Relaxed structures: TbB12

Films of TbB12 with (001) faces were cut to different thicknesses. Each has the bulk's composition, and bare surfaces. The in-plane lattice was held at the bulk's, and all atoms relaxed.

TbB12 (Fm-3m), spin-polarized, relaxed in PBEsol:
{"group": "Fm-3m", "cell": {"a": 7.441}, "sites": [["B", "48i", 0, 0.169, 0.331], ["Tb", "4a", 0, 0, 0]]}

TbB12 (Fm-3m), spin-polarized, relaxed in r2SCAN:
{"group": "Fm-3m", "cell": {"a": 7.472}, "sites": [["B", "48i", 0, 0.169, 0.331], ["Tb", "4a", 0, 0, 0]]}

The (001) surface of TbB12 (Fm-3m), 7.4 Å film, spin-polarized, relaxed in PBEsol:
26
Lattice="5.2613 0 0 0 5.2613 0 0 0 19.2346" pbc="T T F"
B 0.83 0.83 6.634
B 4.431 0.83 6.634
B 0.83 4.431 6.634
B 4.431 4.431 6.634
B 1.812 0 7.772
B 3.449 0 7.772
B 0 1.812 7.772
Tb 2.631 2.631 7.826
B 0 3.449 7.772
B 0.881 0.881 9.032
B 4.381 0.881 9.032
B 0.881 4.381 9.032
B 4.381 4.381 9.032
B 1.75 1.75 10.202
B 3.511 1.75 10.202
B 1.75 3.511 10.202
B 3.511 3.511 10.202
Tb 0 0 11.408
B 2.631 0.819 11.463
B 0.819 2.631 11.463
B 4.443 2.631 11.463
B 2.631 4.443 11.463
B 1.8 1.8 12.601
B 3.461 1.8 12.601
B 1.8 3.461 12.601
B 3.461 3.461 12.601

The (001) surface of TbB12 (Fm-3m), 7.4 Å film, spin-polarized, relaxed in r2SCAN (doubtful):
26
Lattice="5.2838 0 0 0 5.2838 0 0 0 19.2346" pbc="T T F"
B 0.829 0.829 6.618
B 4.455 0.829 6.618
B 0.829 4.455 6.618
B 4.455 4.455 6.618
Tb 2.642 2.642 7.728
B 1.816 0 7.763
B 3.468 0 7.763
B 0 1.816 7.763
B 0 3.468 7.763
B 0.885 0.885 9.033
B 4.399 0.885 9.033
B 0.885 4.399 9.033
B 4.399 4.399 9.033
B 1.757 1.757 10.202
B 3.526 1.757 10.202
B 1.757 3.526 10.202
B 3.526 3.526 10.202
Tb 0 0 11.507
B 2.642 0.826 11.472
B 0.826 2.642 11.472
B 4.457 2.642 11.472
B 2.642 4.457 11.472
B 1.813 1.813 12.616
B 3.471 1.813 12.616
B 1.813 3.471 12.616
B 3.471 3.471 12.616
